Orthorhombic MnFeCoNi5 from first principles

The starting structure is that of MnNi3 (Pm-3m), with 1/6 of the Ni replaced by Co and 1/2 of the Mn replaced by Fe in one ordered arrangement.

Method
Our DFT code relaxed the cell in r2SCAN, with our DFT code's soft PAW datasets, plane waves to 500 eV, Gaussian smearing of 0.1 eV. A copy was also relaxed with the hybrid HSE06 (our DFT code).

Computing times, on virtual CPUs of a shared AMD EPYC server
Method | k-points | One run
r2SCAN (our DFT code) | 10×7×7 | 3.5 min on 2 CPUs
v2-sregTM (VASP) | 10×7×7 | not given
r2SCAN+rVV10 (our DFT code) | 10×7×7 | 1.8 min on 2 CPUs
HSEsol (our DFT code) | 8×6×6 | 2.3 min on 8 CPUs
HSE06 (our DFT code) | 8×6×6 | 2.5 min on 8 CPUs
PBEsol+DMFT (w2dynamics) | 12×8×8 | not given
One run is the wall time to compute the 8-atom cell from scratch, at fixed geometry with those k-points, plus any analysis of its bands, orbitals and charges, which differs between methods. DMFT's k-points and times are for primitive cells, which can have fewer atoms, and one run covers its bands and all the iterations of its loop.

r2SCAN tends to overstate a metal's moments. The formation energy's elemental references include antiferromagnetic fcc Mn. HSE06 tends to make a metal's bands too wide and its moments too large, so a GGA is often nearer to measurement. Bulk MnFeCoNi5 was computed with parallel spins. At its relaxed geometry under PBEsol, the lower of two antiparallel starts ends about 45 meV per magnetic atom higher, and no other order was tried.

Properties
Formation energy (eV/atom): r2SCAN gives −0.147, HSE06 gives −0.244
Spin moment per atom (μB): r2SCAN gives 1.46, HSE06 gives 1.59
Volume per atom (Å³): r2SCAN gives 11.04, HSE06 gives 11.52
Bulk modulus (GPa): r2SCAN gives 192

It has no band gap in r2SCAN, and the states at the Fermi level are mainly Ni d and Co d. It has none in HSEsol or HSE06 either. Dynamical mean-field theory (PBEsol+DMFT in w2dynamics; U = 7.3 eV and J = 0.88 eV on Co d; U = 6.6 eV and J = 0.82 eV on Fe d; U = 6 eV and J = 0.76 eV on Mn d; U = 8.5 eV and J = 0.93 eV on Ni d) describes the paramagnet at 600 K. Such results depend on U and J. The paramagnet is a bad metal, in which d electrons of Mn and Fe scatter too strongly to form quasiparticles, so it has no mass enhancement. It has unscreened d moments of up to 3.4 μB.

Stability
At 0 K, PBEsol in our DFT code finds no imaginary vibration at the zone centre.

Structure
The crystal is orthorhombic (Amm2). Its primitive cell in JSON:
{"lattice_angstrom": [[3.526, 0.0, 0.0], [0.0, 3.5603, 3.5182], [0.0, -3.5603, 3.5182]], "species": ["Mn", "Fe", "Co", "Ni", "Ni", "Ni", "Ni", "Ni"], "fractional": [[0.0, 0.0019, 0.0019], [0.0, 0.4959, 0.4959], [0.5, 0.2563, 0.2563], [0.5, 0.7493, 0.2516], [0.0, 0.9961, 0.5022], [0.5, 0.2516, 0.7493], [0.0, 0.5022, 0.9961], [0.5, 0.7467, 0.7467]]}